Relaxed structures: Cu2ZnSnS4

A uniaxial stress strained Cu2ZnSnS4 along [001]. Positive strain is tensile. The atoms and the rest of the lattice relaxed, so that the only stress is the imposed one.

Cu2ZnSnS4 (I-4), -1% uniaxial strain along [001], relaxed in PBEsol (VASP):
{"group": "I-4", "cell": {"a": 5.397, "c": 10.653}, "sites": [["Cu", "2a", 0, 0, 0], ["Cu", "2d", 0, 0.5, 0.75], ["S", "8g", 0.2322, 0.7592, 0.8701], ["Sn", "2b", 0, 0, 0.5], ["Zn", "2c", 0, 0.5, 0.25]]}

Cu2ZnSnS4 (I-4), -2% uniaxial strain along [001], relaxed in PBEsol (VASP):
{"group": "I-4", "cell": {"a": 5.419, "c": 10.545}, "sites": [["Cu", "2a", 0, 0, 0], ["Cu", "2d", 0, 0.5, 0.75], ["S", "8g", 0.2324, 0.7592, 0.87], ["Sn", "2b", 0, 0, 0.5], ["Zn", "2c", 0, 0.5, 0.25]]}

Cu2ZnSnS4 (I-4), -3% uniaxial strain along [001], relaxed in PBEsol (VASP):
{"group": "I-4", "cell": {"a": 5.441, "c": 10.438}, "sites": [["Cu", "2a", 0, 0, 0], ["Cu", "2d", 0, 0.5, 0.75], ["S", "8g", 0.2325, 0.7592, 0.8698], ["Sn", "2b", 0, 0, 0.5], ["Zn", "2c", 0, 0.5, 0.25]]}

Cu2ZnSnS4 (I-4), -3% uniaxial strain along [001], other dimensions held, relaxed in PBEsol (VASP):
{"group": "I-4", "cell": {"a": 5.377, "c": 10.438}, "sites": [["Cu", "2a", 0, 0, 0], ["Cu", "2d", 0, 0.5, 0.75], ["S", "8g", 0.2318, 0.7597, 0.8697], ["Sn", "2b", 0, 0, 0.5], ["Zn", "2c", 0, 0.5, 0.25]]}
